Relaxed structures: Fe5Pt3

In Fe5Pt3, one Pt atom in 12 (next to 8 Fe and 4 Pt) was replaced by Cu, Ga or Pd. All runs used one cell of 32 atoms, in which the atoms and the lattice relaxed.

Fe5Pt3 (Cmmm), spin-polarized, relaxed in r2SCAN:
{"group": "Cmmm", "cell": {"a": 7.379, "b": 7.626, "c": 3.858}, "sites": [["Fe", "2a", 0, 0, 0], ["Fe", "4e", 0.25, 0.25, 0], ["Fe", "4j", 0, 0.2606, 0.5], ["Pt", "2b", 0, 0.5, 0], ["Pt", "4h", 0.2355, 0, 0.5]]}

Fe5Pt3 (Cmmm), spin-polarized, relaxed in PBEsol:
{"group": "Cmmm", "cell": {"a": 7.446, "b": 7.46, "c": 3.729}, "sites": [["Fe", "2a", 0, 0, 0], ["Fe", "4e", 0.25, 0.25, 0], ["Fe", "4j", 0, 0.2519, 0.5], ["Pt", "2b", 0, 0.5, 0], ["Pt", "4h", 0.2402, 0, 0.5]]}

Fe5Pt3 (Cmmm), spin-polarized, relaxed in r2SCAN+rVV10:
{"group": "Cmmm", "cell": {"a": 7.347, "b": 7.596, "c": 3.844}, "sites": [["Fe", "2a", 0, 0, 0], ["Fe", "4e", 0.25, 0.25, 0], ["Fe", "4j", 0, 0.2603, 0.5], ["Pt", "2b", 0, 0.5, 0], ["Pt", "4h", 0.2357, 0, 0.5]]}

Cu substituting for Pt (next to 8 Fe and 4 Pt) in Fe5Pt3 (Cmmm), 1 in 12, spin-polarized, relaxed in r2SCAN:
{"group": "Fmmm", "cell": {"a": 7.662, "b": 14.639, "c": 15.317}, "sites": [["Cu", "4a", 0, 0, 0], ["Fe", "8h", 0, 0.2466, 0.5], ["Fe", "8i", 0, 0, 0.25], ["Fe", "16j", 0.25, 0.25, 0.1297], ["Fe", "16m", 0, 0.1238, 0.3748], ["Fe", "16m", 0, 0.1246, 0.1245], ["Fe", "16n", 0.2454, 0, 0.1193], ["Pt", "4b", 0, 0, 0.5], ["Pt", "8c", 0, 0.25, 0.25], ["Pt", "16k", 0.25, 0.1175, 0.25], ["Pt", "16o", 0.2434, 0.1295, 0]]}

Cu substituting for Pt (next to 8 Fe and 4 Pt) in Fe5Pt3 (Cmmm), 1 in 12, spin-polarized, relaxed in PBEsol:
{"group": "Fmmm", "cell": {"a": 7.415, "b": 14.805, "c": 14.948}, "sites": [["Cu", "4a", 0, 0, 0], ["Fe", "8h", 0, 0.2474, 0.5], ["Fe", "8i", 0, 0, 0.2505], ["Fe", "16j", 0.25, 0.25, 0.1253], ["Fe", "16m", 0, 0.1241, 0.3751], ["Fe", "16m", 0, 0.1241, 0.1248], ["Fe", "16n", 0.2449, 0, 0.1229], ["Pt", "4b", 0, 0, 0.5], ["Pt", "8c", 0, 0.25, 0.25], ["Pt", "16k", 0.25, 0.1197, 0.25], ["Pt", "16o", 0.2436, 0.1273, 0]]}

Cu substituting for Pt (next to 8 Fe and 4 Pt) in Fe5Pt3 (Cmmm), 1 in 12, spin-polarized, relaxed in r2SCAN+rVV10:
{"group": "Fmmm", "cell": {"a": 7.633, "b": 14.589, "c": 15.257}, "sites": [["Cu", "4b", 0, 0, 0.5], ["Fe", "8h", 0, 0.2465, 0], ["Fe", "8i", 0, 0, 0.2499], ["Fe", "16j", 0.25, 0.25, 0.1295], ["Fe", "16m", 0, 0.1238, 0.1253], ["Fe", "16m", 0, 0.1245, 0.3756], ["Fe", "16n", 0.2452, 0, 0.3806], ["Pt", "4a", 0, 0, 0], ["Pt", "8c", 0, 0.25, 0.25], ["Pt", "16k", 0.25, 0.1176, 0.25], ["Pt", "16o", 0.2434, 0.1294, 0.5]]}

Ga substituting for Pt (next to 8 Fe and 4 Pt) in Fe5Pt3 (Cmmm), 1 in 12, spin-polarized, relaxed in r2SCAN:
{"group": "Fmmm", "cell": {"a": 7.683, "b": 14.536, "c": 15.466}, "sites": [["Fe", "8h", 0, 0.247, 0.5], ["Fe", "8i", 0, 0, 0.25], ["Fe", "16j", 0.25, 0.25, 0.1303], ["Fe", "16m", 0, 0.1236, 0.3744], ["Fe", "16m", 0, 0.1252, 0.126], ["Fe", "16n", 0.249, 0, 0.1205], ["Ga", "4a", 0, 0, 0], ["Pt", "4b", 0, 0, 0.5], ["Pt", "8c", 0, 0.25, 0.25], ["Pt", "16k", 0.25, 0.1174, 0.25], ["Pt", "16o", 0.2442, 0.1301, 0]]}

Ga substituting for Pt (next to 8 Fe and 4 Pt) in Fe5Pt3 (Cmmm), 1 in 12, spin-polarized, relaxed in PBEsol:
{"group": "Fmmm", "cell": {"a": 7.407, "b": 14.824, "c": 15.007}, "sites": [["Fe", "8h", 0, 0.2478, 0], ["Fe", "8i", 0, 0, 0.2502], ["Fe", "16j", 0.25, 0.25, 0.1254], ["Fe", "16m", 0, 0.124, 0.1252], ["Fe", "16m", 0, 0.1256, 0.3741], ["Fe", "16n", 0.2489, 0, 0.3753], ["Ga", "4b", 0, 0, 0.5], ["Pt", "4a", 0, 0, 0], ["Pt", "8c", 0, 0.25, 0.25], ["Pt", "16k", 0.25, 0.1202, 0.25], ["Pt", "16o", 0.2451, 0.1277, 0.5]]}

Ga substituting for Pt (next to 8 Fe and 4 Pt) in Fe5Pt3 (Cmmm), 1 in 12, spin-polarized, relaxed in r2SCAN+rVV10:
{"group": "Fmmm", "cell": {"a": 7.656, "b": 14.482, "c": 15.407}, "sites": [["Fe", "8h", 0, 0.247, 0.5], ["Fe", "8i", 0, 0, 0.2499], ["Fe", "16j", 0.25, 0.25, 0.1301], ["Fe", "16m", 0, 0.1236, 0.3744], ["Fe", "16m", 0, 0.1251, 0.1259], ["Fe", "16n", 0.2488, 0, 0.1205], ["Ga", "4a", 0, 0, 0], ["Pt", "4b", 0, 0, 0.5], ["Pt", "8c", 0, 0.25, 0.25], ["Pt", "16k", 0.25, 0.1174, 0.25], ["Pt", "16o", 0.2444, 0.13, 0]]}

Pd substituting for Pt (next to 8 Fe and 4 Pt) in Fe5Pt3 (Cmmm), 1 in 12, spin-polarized, relaxed in r2SCAN:
{"group": "Fmmm", "cell": {"a": 7.702, "b": 14.747, "c": 15.261}, "sites": [["Fe", "8h", 0, 0.2498, 0.5], ["Fe", "8i", 0, 0, 0.249], ["Fe", "16j", 0.25, 0.25, 0.1301], ["Fe", "16m", 0, 0.1249, 0.3749], ["Fe", "16m", 0, 0.1254, 0.1249], ["Fe", "16n", 0.2498, 0, 0.3802], ["Pd", "4a", 0, 0, 0], ["Pt", "4b", 0, 0, 0.5], ["Pt", "8c", 0, 0.25, 0.25], ["Pt", "16k", 0.25, 0.1178, 0.25], ["Pt", "16o", 0.2492, 0.1317, 0]]}

Pd substituting for Pt (next to 8 Fe and 4 Pt) in Fe5Pt3 (Cmmm), 1 in 12, spin-polarized, relaxed in PBEsol:
{"group": "Fmmm", "cell": {"a": 7.449, "b": 14.883, "c": 14.928}, "sites": [["Fe", "8h", 0, 0.2499, 0], ["Fe", "8i", 0, 0, 0.2512], ["Fe", "16j", 0.25, 0.25, 0.1259], ["Fe", "16m", 0, 0.1247, 0.1251], ["Fe", "16m", 0, 0.1254, 0.3752], ["Fe", "16n", 0.2493, 0, 0.124], ["Pd", "4b", 0, 0, 0.5], ["Pt", "4a", 0, 0, 0], ["Pt", "8c", 0, 0.25, 0.25], ["Pt", "16k", 0.25, 0.12, 0.25], ["Pt", "16o", 0.2492, 0.1295, 0.5]]}

Pd substituting for Pt (next to 8 Fe and 4 Pt) in Fe5Pt3 (Cmmm), 1 in 12, spin-polarized, relaxed in r2SCAN+rVV10:
{"group": "Fmmm", "cell": {"a": 7.676, "b": 14.688, "c": 15.202}, "sites": [["Fe", "8h", 0, 0.2498, 0.5], ["Fe", "8i", 0, 0, 0.249], ["Fe", "16j", 0.25, 0.25, 0.13], ["Fe", "16m", 0, 0.1248, 0.3749], ["Fe", "16m", 0, 0.1254, 0.1249], ["Fe", "16n", 0.2499, 0, 0.3801], ["Pd", "4a", 0, 0, 0], ["Pt", "4b", 0, 0, 0.5], ["Pt", "8c", 0, 0.25, 0.25], ["Pt", "16k", 0.25, 0.1179, 0.25], ["Pt", "16o", 0.2492, 0.1316, 0]]}
